PbSiGeC (I212121)

PbSiGeC was built from SnSiGe2 (P-4m2; itself made from Ge by substitution) by replacing Sn by Pb, then replacing 50% of the Ge by C in an ordered pattern.

How was it computed?
We optimised the atoms and lattice with plane-wave PBEsol in VASP, keeping the symmetry. For comparison we relaxed it with the machine-learned potential MACE-MPA-0.

Computing times, on virtual CPUs of a shared server
Method | k-points | One run
PBEsol (VASP) | 7×7×7 | not given
rSCAN (GPAW) | 7×7×7 | 4.2 min on 8 CPUs
MACE-MPA-0 | n/a | under 1 s on 1 CPU
One run is the wall time to compute the 8-atom cell from scratch, at fixed geometry with those k-points, plus any analysis of its bands, orbitals and charges, which differs between methods.

The density of states is a broadened average over interpolated bands, and can be 20% or more from the value at the Fermi level itself. The formation energy's elemental references include diamond-cubic C.

What does the calculation predict?
Method | Formation energy (eV/atom) | Volume per atom (Å³) | Bulk modulus (GPa) | Density of states within 0.4 eV of E_F (states/eV per atom)
PBEsol | 0.581 | 18.89 | n/a | 0.11
MACE-MPA-0 | 0.459 | 19.25 | 68 | n/a

It has no band gap in PBEsol.

What is known of its stability?
At 0 K, MACE-MPA-0 finds no imaginary vibration in a supercell of 64 atoms. In PBEsol it is unstable against its elements.

Where are the atoms?
The crystal is orthorhombic (I212121). Its primitive cell in POSCAR format:
PbSiGeC
1.0
-3.8901 3.8901 0
-3.6452 -3.6452 0
3.7676 -0.1224 5.328
Si Ge C Pb
2 2 2 2
Direct
0.3291 0.75 0.5
0.6709 0.25 0.5
0.0979 0.0979 0.6958
0.9021 0.4021 0.3042
0.5964 0.5964 0.6929
0.4036 0.9036 0.3071
0 0.9465 0
0.5 0.5535 0